Relaxed structures: Au3Sb2

The outermost plane of Au on both faces of a (0001) film of Au3Sb2 was replaced by Ni, Cu or Pt. The film has 5 atoms in its cell. They relaxed, at the in-plane lattice that an earlier step gave it.

A (0001) film of Au3Sb2, about 8 Å thick, relaxed in PBEsol (VASP):
5
Lattice="3.8602 0 0 -1.9301 3.343 0 0 0 19.575" pbc="T T F"
Au 1.93 1.114 6.469
Sb 0 2.229 8.028
Au 0 0 9.788
Sb 1.93 1.114 11.547
Au 0 2.229 13.106

A (0001) film of Au3Sb2, about 8 Å thick, relaxed in PBEsol+SOC (our DFT code):
5
Lattice="3.8602 0 0 -1.9301 3.343 0 0 0 19.575" pbc="T T F"
Au 1.93 1.114 6.489
Sb 0 2.229 8.036
Au 0 0 9.788
Sb 1.93 1.114 11.539
Au 0 2.229 13.086

A (0001) film of Au3Sb2, about 8 Å thick, relaxed in r2SCAN (our DFT code):
5
Lattice="3.8602 0 0 -1.9301 3.343 0 0 0 19.575" pbc="T T F"
Au 1.93 1.114 6.411
Sb 0 2.229 7.997
Au 0 0 9.788
Sb 1.93 1.114 11.579
Au 0 2.229 13.164

A (0001) film of Au3Sb2, about 8 Å thick, with Ni for the outermost Au, relaxed in PBEsol (VASP):
5
Lattice="3.8602 0 0 -1.9301 3.343 0 0 0 19.6474" pbc="T T F"
Ni 1.93 1.114 6.968
Sb 0 2.229 8.009
Au 0 0 9.824
Sb 1.93 1.114 11.638
Ni 0 2.229 12.68

A (0001) film of Au3Sb2, about 8 Å thick, with Ni for the outermost Au, relaxed in PBEsol+SOC (our DFT code):
5
Lattice="3.8602 0 0 -1.9301 3.343 0 0 0 19.6474" pbc="T T F"
Ni 1.93 1.114 6.991
Sb 0 2.229 8.025
Au 0 0 9.824
Sb 1.93 1.114 11.622
Ni 0 2.229 12.656

A (0001) film of Au3Sb2, about 8 Å thick, with Ni for the outermost Au, relaxed in r2SCAN (our DFT code):
5
Lattice="3.8602 0 0 -1.9301 3.343 0 0 0 19.6474" pbc="T T F"
Ni 1.93 1.114 6.899
Sb 0 2.229 7.954
Au 0 0 9.824
Sb 1.93 1.114 11.693
Ni 0 2.229 12.748

A (0001) film of Au3Sb2, about 8 Å thick, with Cu for the outermost Au, relaxed in PBEsol (VASP):
5
Lattice="3.8602 0 0 -1.9301 3.343 0 0 0 19.6474" pbc="T T F"
Cu 1.93 1.114 6.858
Sb 0 2.229 8.077
Au 0 0 9.824
Sb 1.93 1.114 11.571
Cu 0 2.229 12.79

A (0001) film of Au3Sb2, about 8 Å thick, with Cu for the outermost Au, relaxed in PBEsol+SOC (our DFT code):
5
Lattice="3.8602 0 0 -1.9301 3.343 0 0 0 19.6474" pbc="T T F"
Cu 1.93 1.114 6.88
Sb 0 2.229 8.09
Au 0 0 9.824
Sb 1.93 1.114 11.557
Cu 0 2.229 12.767

A (0001) film of Au3Sb2, about 8 Å thick, with Cu for the outermost Au, relaxed in r2SCAN (our DFT code):
5
Lattice="3.8602 0 0 -1.9301 3.343 0 0 0 19.6474" pbc="T T F"
Cu 1.93 1.114 6.811
Sb 0 2.229 8.033
Au 0 0 9.824
Sb 1.93 1.114 11.615
Cu 0 2.229 12.837

A (0001) film of Au3Sb2, about 8 Å thick, with Pt for the outermost Au, relaxed in PBEsol (VASP):
5
Lattice="3.8602 0 0 -1.9301 3.343 0 0 0 19.6474" pbc="T T F"
Pt 1.93 1.114 6.697
Sb 0 2.229 7.986
Au 0 0 9.824
Sb 1.93 1.114 11.661
Pt 0 2.229 12.95

A (0001) film of Au3Sb2, about 8 Å thick, with Pt for the outermost Au, relaxed in PBEsol+SOC (our DFT code):
5
Lattice="3.8602 0 0 -1.9301 3.343 0 0 0 19.6474" pbc="T T F"
Pt 1.93 1.114 6.701
Sb 0 2.229 7.995
Au 0 0 9.824
Sb 1.93 1.114 11.653
Pt 0 2.229 12.946

A (0001) film of Au3Sb2, about 8 Å thick, with Pt for the outermost Au, relaxed in r2SCAN (our DFT code):
5
Lattice="3.8602 0 0 -1.9301 3.343 0 0 0 19.6474" pbc="T T F"
Pt 1.93 1.114 6.636
Sb 0 2.229 7.934
Au 0 0 9.824
Sb 1.93 1.114 11.713
Pt 0 2.229 13.011
